Relaxed structures: TaRuCo2

In TaRuCo2, every Ru atom was replaced by Rh or Ir. Each began in the structure of TaRuCo2, and the atoms and the lattice relaxed within its symmetry.

TaRuCo2 (P4/mmm), relaxed in optB88-vdW (VASP):
{"group": "P4/mmm", "cell": {"a": 3.735, "c": 3.712}, "sites": [["Co", "2e", 0, 0.5, 0.5], ["Ru", "1c", 0.5, 0.5, 0], ["Ta", "1a", 0, 0, 0]]}

TaRhCo2 (P4/mmm), relaxed in optB88-vdW (VASP):
{"group": "P4/mmm", "cell": {"a": 3.745, "c": 3.687}, "sites": [["Co", "2e", 0, 0.5, 0.5], ["Rh", "1c", 0.5, 0.5, 0], ["Ta", "1a", 0, 0, 0]]}

TaIrCo2 (P4/mmm), relaxed in optB88-vdW (VASP):
{"group": "P4/mmm", "cell": {"a": 3.762, "c": 3.714}, "sites": [["Co", "2e", 0, 0.5, 0.5], ["Ir", "1c", 0.5, 0.5, 0], ["Ta", "1a", 0, 0, 0]]}
